Relaxed structures: Sc3Cu3SeS5

In Sc3Cu3SeS5, every Sc atom was replaced by Al, Ga, Y or Lu. Each began in the structure of Sc3Cu3SeS5, and the atoms and the lattice relaxed within its symmetry.

Al3Cu3SeS5 (P31m), relaxed in PBEsol:
{"group": "P31m", "cell": {"a": 6.105, "c": 6.163}, "sites": [["Al", "3c", 0, 0.3359, 0.5885], ["Cu", "3c", 0, 0.631, 0.0397], ["S", "2b", "1/3", "2/3", 0.8299], ["S", "3c", 0, 0.6659, 0.3917], ["Se", "1a", 0, 0, 0.846]]}

Al3Cu3SeS5 (P31m), relaxed in r2SCAN:
{"group": "P31m", "cell": {"a": 6.134, "c": 6.223}, "sites": [["Al", "3c", 0, 0.3358, 0.5879], ["Cu", "3c", 0, 0.6303, 0.0427], ["S", "2b", "1/3", "2/3", 0.8259], ["S", "3c", 0, 0.6657, 0.3937], ["Se", "1a", 0, 0, 0.841]]}

Ga3Cu3SeS5 (P31m), unstable to distortion according to a learned potential, relaxed in PBEsol:
{"group": "P31m", "cell": {"a": 6.183, "c": 6.212}, "sites": [["Cu", "3c", 0, 0.3699, 0.0386], ["Ga", "3c", 0, 0.6675, 0.5838], ["S", "2b", "1/3", "2/3", 0.8449], ["S", "3c", 0, 0.3365, 0.3869], ["Se", "1a", 0, 0, 0.8478]]}

Ga3Cu3SeS5 (P31m), unstable to distortion according to a learned potential, relaxed in r2SCAN:
{"group": "P31m", "cell": {"a": 6.225, "c": 6.255}, "sites": [["Cu", "3c", 0, 0.6266, 0.041], ["Ga", "3c", 0, 0.332, 0.5841], ["S", "2b", "1/3", "2/3", 0.8408], ["S", "3c", 0, 0.6629, 0.3888], ["Se", "1a", 0, 0, 0.8424]]}

Y3Cu3SeS5 (P31m), relaxed in PBEsol:
{"group": "P31m", "cell": {"a": 6.762, "c": 6.055}, "sites": [["Cu", "3c", 0, 0.3529, 0.0038], ["S", "2b", "1/3", "2/3", 0.1217], ["S", "3c", 0, 0.3332, 0.6294], ["Se", "1a", 0, 0, 0.1037], ["Y", "3c", 0, 0.6647, 0.3959]]}

Y3Cu3SeS5 (P31m), relaxed in r2SCAN:
{"group": "P31m", "cell": {"a": 6.842, "c": 6.139}, "sites": [["Cu", "3c", 0, 0.3541, 0.9997], ["S", "2b", "1/3", "2/3", 0.1252], ["S", "3c", 0, 0.3335, 0.6275], ["Se", "1a", 0, 0, 0.1087], ["Y", "3c", 0, 0.6648, 0.398]]}

Lu3Cu3SeS5 (P31m), relaxed in PBEsol:
{"group": "P31m", "cell": {"a": 6.653, "c": 6.014}, "sites": [["Cu", "3c", 0, 0.6464, 0.9984], ["Lu", "3c", 0, 0.3358, 0.6039], ["S", "2b", "1/3", "2/3", 0.8718], ["S", "3c", 0, 0.6668, 0.3746], ["Se", "1a", 0, 0, 0.8911]]}

Lu3Cu3SeS5 (P31m), relaxed in r2SCAN:
{"group": "P31m", "cell": {"a": 6.719, "c": 6.099}, "sites": [["Cu", "3c", 0, 0.6452, 0.0028], ["Lu", "3c", 0, 0.3356, 0.6019], ["S", "2b", "1/3", "2/3", 0.8681], ["S", "3c", 0, 0.6666, 0.3765], ["Se", "1a", 0, 0, 0.8858]]}

Al3Cu3SeS5 (P31m), held on the lattice of Sc3Cu3SeS5, relaxed in HSE06:
{"group": "P31m", "cell": {"a": 6.545, "c": 6.116}, "sites": [["Al", "3c", 0, 0.6699, 0.5867], ["Cu", "3c", 0, 0.4106, 0.0419], ["S", "2b", "1/3", "2/3", 0.8282], ["S", "3c", 0, 0.343, 0.4011], ["Se", "1a", 0, 0, 0.8203]]}

Al3Cu3SeS5 (P31m), held on the lattice of Sc3Cu3SeS5, relaxed in PBEsol:
{"group": "P31m", "cell": {"a": 6.481, "c": 5.94}, "sites": [["Al", "3c", 0, 0.3329, 0.5882], ["Cu", "3c", 0, 0.6183, 0.0294], ["S", "2b", "1/3", "2/3", 0.8392], ["S", "3c", 0, 0.6619, 0.3965], ["Se", "1a", 0, 0, 0.8447]]}

Al3Cu3SeS5 (P31m), held on the lattice of Sc3Cu3SeS5, relaxed in r2SCAN:
{"group": "P31m", "cell": {"a": 6.537, "c": 6.036}, "sites": [["Al", "3c", 0, 0.3293, 0.5859], ["Cu", "3c", 0, 0.5882, 0.039], ["S", "2b", "1/3", "2/3", 0.8356], ["S", "3c", 0, 0.6573, 0.3975], ["Se", "1a", 0, 0, 0.8273]]}
